Relaxed structures: TiCu3O4

In TiCu3O4, one Cu atom in 9 (3-fold site) was replaced by Ni or Zn. All runs used one cell of 24 atoms, in which the atoms and the lattice relaxed.

TiCu3O4 (Cm), relaxed in r2SCAN+rVV10:
{"group": "Cm", "cell": {"a": 11.546, "b": 2.938, "c": 7.263, "beta": 128.12}, "sites": [["Cu", "2a", 0.0865, 0, 0.5232], ["Cu", "2a", 0.3877, 0, 0.5393], ["Cu", "2a", 0.4969, 0.5, 0.9957], ["O", "2a", 0.0169, 0.5, 0.8555], ["O", "2a", 0.2208, 0, 0.8385], ["O", "2a", 0.252, 0, 0.2213], ["O", "2a", 0.458, 0.5, 0.2088], ["Ti", "2a", 0.2569, 0.5, 0.0439]]}

Ni substituting for Cu (3-fold site) in TiCu3O4 (Cm), 1 in 9, spin-polarized, relaxed in r2SCAN:
24
Lattice="4.3609 0 -5.7407 -5.8452 -4.4591 0.0967 -5.8452 4.4591 0.0967" pbc="T T T"
Ni -7.168 0 -5.422
O -1.983 -2.922 -4.677
O -1.983 2.922 -4.677
O -2.078 0 -4.428
Cu -3.765 -2.944 -4.274
Cu -3.765 2.944 -4.274
Cu -3.881 0 -4.231
O -5.698 0 -4.072
O 0.276 -1.465 -4.035
O 0.276 1.465 -4.035
Ti -0.504 0 -3.015
Ti -6.449 -1.528 -2.891
Ti -6.449 1.528 -2.891
O -1.548 -1.481 -2.197
O -7.421 0 -2.167
O -1.548 1.481 -2.197
Cu -3.344 -1.478 -1.96
Cu -3.344 1.478 -1.96
Cu -9.21 0 -1.915
O -5.117 -1.504 -1.632
O 0.746 0 -1.62
O -5.117 1.504 -1.632
Cu -5.842 -1.259 0.068
Cu -5.842 1.259 0.068

Ni substituting for Cu (3-fold site) in TiCu3O4 (Cm), 1 in 9, spin-polarized, relaxed in PBEsol:
24
Lattice="3.9789 0 -5.6329 -5.8199 -4.4277 -0.275 -5.8199 4.4277 -0.275" pbc="T T T"
Ni -7.127 0 -6
O -2.097 -2.898 -4.921
O -2.097 2.898 -4.921
Cu -3.886 -2.968 -4.579
O -2.211 0 -4.613
Cu -3.886 2.968 -4.579
O -5.838 0 -4.513
Cu -4.023 0 -4.509
O 0.117 -1.462 -4.111
O 0.117 1.462 -4.111
Ti -6.655 -1.525 -3.404
Ti -6.655 1.525 -3.404
Ti -0.674 0 -3.118
O -7.662 0 -2.735
Cu -9.458 0 -2.614
O -1.824 -1.475 -2.412
O -1.824 1.475 -2.412
Cu -3.621 -1.471 -2.343
Cu -3.621 1.471 -2.343
O -5.391 -1.513 -2.051
O -5.391 1.513 -2.051
O 0.426 0 -1.648
Cu -5.834 -1.246 -0.291
Cu -5.834 1.246 -0.291

Ni substituting for Cu (3-fold site) in TiCu3O4 (Cm), 1 in 9, spin-polarized, relaxed in r2SCAN+rVV10:
24
Lattice="4.4229 0 -5.6812 -5.8406 -4.4444 0.1623 -5.8406 4.4444 0.1623" pbc="T T T"
Ni -7.179 0 -5.251
O -1.962 -2.905 -4.58
O -1.962 2.905 -4.58
O -2.066 0 -4.329
Cu -3.746 -2.918 -4.205
Cu -3.866 0 -4.151
Cu -3.746 2.918 -4.205
O 0.303 -1.463 -3.988
O 0.303 1.463 -3.988
O -5.675 0 -3.944
Ti -0.468 0 -2.968
Ti -6.403 -1.52 -2.756
Ti -6.403 1.52 -2.756
O -1.484 -1.471 -2.108
O -1.484 1.471 -2.108
O -7.369 0 -2.013
Cu -3.271 -1.477 -1.834
Cu -3.271 1.477 -1.834
Cu -9.142 0 -1.678
O 0.793 0 -1.578
O -5.043 -1.497 -1.538
O -5.043 1.497 -1.538
Cu -5.839 -1.254 0.126
Cu -5.839 1.254 0.126

Zn substituting for Cu (3-fold site) in TiCu3O4 (Cm), 1 in 9, relaxed in r2SCAN:
24
Lattice="4.3256 0 -5.7751 -5.8422 -4.4601 0.0543 -5.8422 4.4601 0.0543" pbc="T T T"
Zn -7.172 0 -5.542
O -1.997 -2.848 -4.761
O -1.997 2.848 -4.761
O -2.077 0 -4.5
Cu -3.774 -2.921 -4.343
Cu -3.869 0 -4.257
Cu -3.774 2.921 -4.343
O 0.268 -1.467 -4.062
O -5.681 0 -4.115
O 0.268 1.467 -4.062
Ti -6.464 -1.537 -2.995
Ti -0.5 0 -3.018
Ti -6.464 1.537 -2.995
O -1.587 -1.481 -2.258
O -7.436 0 -2.285
O -1.587 1.481 -2.258
Cu -3.388 -1.485 -2.019
Cu -9.212 0 -2.004
Cu -3.388 1.485 -2.019
O -5.161 -1.531 -1.666
O 0.723 0 -1.667
O -5.161 1.531 -1.666
Cu -5.85 -1.223 0.019
Cu -5.85 1.223 0.019

Zn substituting for Cu (3-fold site) in TiCu3O4 (Cm), 1 in 9, relaxed in PBEsol:
24
Lattice="4.2678 0 -5.759 -5.8221 -4.4436 0.0107 -5.8221 4.4436 0.0107" pbc="T T T"
Zn -7.165 0 -5.6
O -2.01 -2.833 -4.778
O -2.01 2.833 -4.778
O -2.09 0 -4.511
Cu -3.776 -2.907 -4.351
Cu -3.776 2.907 -4.351
Cu -3.878 0 -4.269
O -5.687 0 -4.171
O 0.248 -1.469 -4.077
O 0.248 1.469 -4.077
Ti -6.469 -1.532 -3.042
Ti -0.503 0 -3.047
Ti -6.469 1.532 -3.042
O -1.613 -1.47 -2.286
O -7.446 0 -2.349
O -1.613 1.47 -2.286
Cu -3.409 -1.473 -2.083
Cu -9.224 0 -2.135
Cu -3.409 1.473 -2.083
O -5.171 -1.528 -1.709
O 0.687 0 -1.664
O -5.171 1.528 -1.709
Cu -5.826 -1.218 -0.021
Cu -5.826 1.218 -0.021

Zn substituting for Cu (3-fold site) in TiCu3O4 (Cm), 1 in 9, relaxed in r2SCAN+rVV10:
24
Lattice="4.3895 0 -5.7257 -5.8402 -4.4407 0.12 -5.8402 4.4407 0.12" pbc="T T T"
Zn -7.165 0 -5.392
O -1.978 -2.838 -4.661
O -1.978 2.838 -4.661
O -2.064 0 -4.412
Cu -3.756 -2.904 -4.257
Cu -3.756 2.904 -4.257
Cu -3.849 0 -4.164
O 0.29 -1.463 -4.028
O -5.654 0 -3.988
O 0.29 1.463 -4.028
Ti -0.464 0 -2.971
Ti -6.424 -1.528 -2.87
Ti -6.424 1.528 -2.87
O -1.529 -1.469 -2.173
O -1.529 1.469 -2.173
O -7.378 0 -2.125
Cu -3.323 -1.48 -1.905
Cu -3.323 1.48 -1.905
Cu -9.146 0 -1.821
O -5.095 -1.531 -1.573
O 0.784 0 -1.649
O -5.095 1.531 -1.573
Cu -5.854 -1.221 0.079
Cu -5.854 1.221 0.079
